Computed properties of ScZnIn (P63mc)

The starting structure is a calculated one, made by putting other elements into a structure from the Materials Project or the Crystallography Open Database and relaxing it with the learned potential PET-OMat.

How was it computed?
r2SCAN: meta-GGA DFT (our DFT code), gave the structure
PBEsol: plane-wave DFT (our DFT code), relaxed for itself
MACE-MPA-0: machine-learned potential, relaxed for itself

Computing times, on virtual CPUs of a shared AMD EPYC server
Method | k-points | One run
r2SCAN (our DFT code) | 9×9×6 | 39 s on 1 CPU
r2SCAN (VASP) | 9×9×6 | not given
PBEsol (our DFT code) | 9×9×6 | 30 s on 1 CPU
r2SCAN (our DFT code, second run) | 9×9×6 | 25 s on 1 CPU
HISS (our DFT code) | 9×9×6 | 48 s on 8 CPUs
HSE06 (our DFT code) | 9×9×6 | 48 s on 8 CPUs
MACE-MPA-0 | n/a | under 1 s on 1 CPU
One run is the wall time to compute the 6-atom cell from scratch, at fixed geometry with those k-points, plus any analysis of its bands, orbitals and charges, which differs between methods.

The density of states is a broadened average over interpolated bands, and can be 20% or more from the value at the Fermi level itself.

Where are the atoms?
Hexagonal, P63mc (No. 186), with a = 4.492 Å, c = 6.896 Å
Sc 2a (0, 0, 0.001)
Zn 2b (1/3, 2/3, 0.189)
In 2b (2/3, 1/3, 0.277)

What does the calculation predict?
Formation energy (eV/atom): r2SCAN gives −0.488, PBEsol gives −0.434, MACE-MPA-0 gives −0.384
Volume per atom (Å³): r2SCAN gives 20.08, PBEsol gives 19.49, MACE-MPA-0 gives 20.39
Bulk modulus (GPa): PBEsol gives 80, MACE-MPA-0 gives 72
Density of states at E_F (states/eV per atom): r2SCAN gives 0.21, PBEsol gives 0.28
Shear modulus (GPa): PBEsol gives 55, MACE-MPA-0 gives 47
Debye temperature from elasticity (K): PBEsol gives 360, MACE-MPA-0 gives 335
Highest phonon at Γ (cm⁻¹): PBEsol gives 231, MACE-MPA-0 gives 197

It has no band gap in r2SCAN, and the states at the Fermi level are mainly Sc d. It has none in HISS or HSE06 either.

What is known of its stability?
At 0 K, PBEsol finds no imaginary vibration at the zone centre.